Relaxed structures: Rb2AcYSe4

In Rb2AcYSe4, every Se atom was replaced by S or Te. Each began in the structure of Rb2AcYSe4, and the atoms and the lattice relaxed within its symmetry.

Rb2AcYS4 (P2/m), relaxed in PBEsol:
{"group": "P2/m", "cell": {"a": 7.314, "b": 4.212, "c": 7.956, "beta": 107.72}, "sites": [["Ac", "1g", 0.5, 0, 0.5], ["Rb", "1a", 0, 0, 0], ["Rb", "1e", 0.5, 0.5, 0], ["S", "2m", 0.2154, 0, 0.6951], ["S", "2n", 0.2466, 0.5, 0.2978], ["Y", "1f", 0, 0.5, 0.5]]}

Rb2AcYTe4 (P2/m), relaxed in PBEsol:
{"group": "P2/m", "cell": {"a": 8.029, "b": 4.626, "c": 8.831, "beta": 107.54}, "sites": [["Ac", "1g", 0.5, 0, 0.5], ["Rb", "1a", 0, 0, 0], ["Rb", "1e", 0.5, 0.5, 0], ["Te", "2m", 0.2181, 0, 0.7031], ["Te", "2n", 0.2449, 0.5, 0.2885], ["Y", "1f", 0, 0.5, 0.5]]}

Rb2AcYS4 (P2/m), held on the lattice of Rb2AcYSe4, relaxed in r2SCAN:
{"group": "P2/m", "cell": {"a": 7.663, "b": 4.417, "c": 8.369, "beta": 107.67}, "sites": [["Ac", "1g", 0.5, 0, 0.5], ["Rb", "1a", 0, 0, 0], ["Rb", "1e", 0.5, 0.5, 0], ["S", "2m", 0.2129, 0, 0.6856], ["S", "2n", 0.2511, 0.5, 0.3092], ["Y", "1f", 0, 0.5, 0.5]]}

Rb2AcYS4 (P2/m), held on the lattice of Rb2AcYSe4, relaxed in PBEsol:
{"group": "P2/m", "cell": {"a": 7.566, "b": 4.361, "c": 8.267, "beta": 107.66}, "sites": [["Ac", "1g", 0.5, 0, 0.5], ["Rb", "1a", 0, 0, 0], ["Rb", "1e", 0.5, 0.5, 0], ["S", "2m", 0.2128, 0, 0.6856], ["S", "2n", 0.2509, 0.5, 0.3088], ["Y", "1f", 0, 0.5, 0.5]]}
